Computed properties of MoOBrCl3 (P1)

This crystal was derived from MoOBr4 (I4) by replacing 75% of the Br by Cl in an ordered pattern.

How was it computed?
We optimised the atoms and lattice with plane-wave r2SCAN+rVV10 in VASP. We then ran the hybrid HSE06 (Quantum ESPRESSO) and TM (VASP) on the result. For comparison we relaxed it with rev-vdW-DF2 (VASP).

Computing times, on virtual CPUs of a shared AMD EPYC server
Method | k-points | One run
r2SCAN+rVV10 (VASP) | 4×4×4 | not given
rev-vdW-DF2 (VASP) | 4×4×4 | not given
TM (VASP) | 4×4×4 | not given
HSE06 (Quantum ESPRESSO) | 2×2×2 | 8.8 min on 16 CPUs
One run is the wall time to compute the 12-atom cell from scratch, at fixed geometry with those k-points, plus any analysis of its bands, orbitals and charges, which differs between methods.

The formation energy's elemental references include the Br2 molecule. TM is Tao and Mo's meta-GGA, which comes from an expansion of the density matrix. TM typically makes a semiconductor's gap 1.0 eV too narrow.

Where are the atoms?
The crystal is triclinic (P1). Its primitive cell in extended XYZ format, in Å:
12
Lattice="-4.2005 4.3402 1.9985 4.1224 4.2664 1.9872 0.0099 -0.0108 -7.9471" pbc="T T T"
O -4.184 4.329 -3.696
O 4.115 4.266 0.263
Cl 1.931 4.87 -5.62
Cl 0.584 2.193 0.327
Cl 0.631 2.173 -3.634
Cl -1.992 3.72 -1.64
Cl -0.66 6.413 0.358
Cl -0.694 6.415 -3.63
Br 1.804 4.911 -1.663
Br -1.871 3.684 -5.607
Mo 4.108 4.27 1.962
Mo -4.18 4.331 -1.997

Mo has 1 Br at 2.45, 3 Cl at 2.29 to 2.30 and 1 O at 1.70 Å.

What does the calculation predict?
Method | Band gap (eV) | Formation energy (eV/atom) | Volume per atom (Å³) | Harmonic-mean electron mass (m_e)
r2SCAN+rVV10 | 1.12 | −1.277 | 23.70 | 1.565
HSE06 | 1.67 | n/a | n/a | n/a
rev-vdW-DF2 | 0.90 | −1.221 | 23.66 | 1.408
TM | 1.01 | n/a | n/a | n/a

In r2SCAN+rVV10 the gap is nearly direct in this ordered cell; the valence edge is mainly Br p and Cl p; the conduction edge is mainly Mo d.